Relaxed structures: W3Ag

Films of W3Ag with (010) faces were cut to different thicknesses. Each has the bulk's composition, and bare surfaces. Indices refer to the conventional cell of the ordered crystal (Cmmm). On the cubic axes of the simpler crystal in which Ag and W aren't told apart, (010) is of the type {110}. The in-plane lattice was held at the bulk's, and all atoms relaxed.

The (010) surface of W3Ag (Cmmm), 4.4 Å film, relaxed in PBEsol (Quantum ESPRESSO):
8
Lattice="9.1075 0 0 0 3.1829 0 0 0 15.1935" pbc="T T F"
Ag 4.554 1.591 6.36
W 0 1.591 6.566
W 2.191 0 6.656
W 6.917 0 6.656
W 2.191 1.591 8.538
W 6.917 1.591 8.538
W 0 0 8.627
Ag 4.554 0 8.834

The (010) surface of W3Ag (Cmmm), 6.6 Å film, relaxed in PBEsol (Quantum ESPRESSO):
12
Lattice="9.1075 0 0 0 3.1829 0 0 0 17.3869" pbc="T T F"
Ag 4.554 1.591 6.403
W 0 1.591 6.514
W 2.095 0 6.614
W 7.012 0 6.614
W 0 0 8.693
Ag 4.554 0 8.693
W 2.228 1.591 8.693
W 6.88 1.591 8.693
W 2.095 0 10.773
W 7.012 0 10.773
W 0 1.591 10.873
Ag 4.554 1.591 10.984

The (010) surface of W3Ag (Cmmm), 8.8 Å film, relaxed in PBEsol (Quantum ESPRESSO):
16
Lattice="9.1075 0 0 0 3.1829 0 0 0 19.5804" pbc="T T F"
Ag 4.554 1.591 6.358
W 0 1.591 6.502
W 2.117 0 6.642
W 6.99 0 6.642
W 0 0 8.693
Ag 4.554 0 8.686
W 2.207 1.591 8.65
W 6.901 1.591 8.65
W 2.207 0 10.93
W 6.901 0 10.93
W 0 1.591 10.887
Ag 4.554 1.591 10.894
W 2.117 1.591 12.938
W 6.99 1.591 12.938
W 0 0 13.079
Ag 4.554 0 13.222
